Relaxed structures: Pb4S3Te

In Pb4S3Te, every Pb atom was replaced by Zn or Cd. Each began in the structure of Pb4S3Te, and the atoms and the lattice relaxed within its symmetry.

Pb4S3Te (Amm2), relaxed in OFR2 (VASP):
{"group": "Amm2", "cell": {"a": 4.278, "b": 12.114, "c": 8.612}, "sites": [["Pb", "2a", 0, 0, 0.0003], ["Pb", "2a", 0, 0, 0.4662], ["Pb", "4e", 0.5, 0.2422, 0.2181], ["S", "2b", 0.5, 0, 0.2375], ["S", "4d", 0, 0.2497, 0.9915], ["Te", "2b", 0.5, 0, 0.7373]]}

Cd4S3Te (Cmmm), unstable to distortion according to a learned potential, relaxed in r2SCAN (our DFT code):
{"group": "Cmmm", "cell": {"a": 7.973, "b": 11.251, "c": 3.966}, "sites": [["Cd", "4g", 0.2329, 0, 0], ["Cd", "4j", 0, 0.2422, 0.5], ["S", "2d", 0, 0, 0.5], ["S", "4e", 0.25, 0.25, 0], ["Te", "2c", 0, 0.5, 0.5]]}

Cd4S3Te (Cmmm), unstable to distortion according to a learned potential, relaxed in PBEsol (our DFT code):
{"group": "Cmmm", "cell": {"a": 7.924, "b": 11.143, "c": 3.895}, "sites": [["Cd", "4g", 0.2313, 0, 0], ["Cd", "4j", 0, 0.242, 0.5], ["S", "2d", 0, 0, 0.5], ["S", "4e", 0.25, 0.25, 0], ["Te", "2c", 0, 0.5, 0.5]]}

Cd4S3Te (Cmmm), unstable to distortion according to a learned potential, relaxed in LDA (VASP):
{"group": "Cmmm", "cell": {"a": 7.875, "b": 11.056, "c": 3.859}, "sites": [["Cd", "4g", 0.231, 0, 0], ["Cd", "4j", 0, 0.242, 0.5], ["S", "2d", 0, 0, 0.5], ["S", "4e", 0.25, 0.25, 0], ["Te", "2c", 0, 0.5, 0.5]]}

Cd4S3Te (Cmmm), unstable to distortion according to a learned potential, relaxed in OFR2 (VASP):
{"group": "Cmmm", "cell": {"a": 7.919, "b": 11.172, "c": 3.93}, "sites": [["Cd", "4g", 0.2329, 0, 0], ["Cd", "4j", 0, 0.2422, 0.5], ["S", "2d", 0, 0, 0.5], ["S", "4e", 0.25, 0.25, 0], ["Te", "2c", 0, 0.5, 0.5]]}
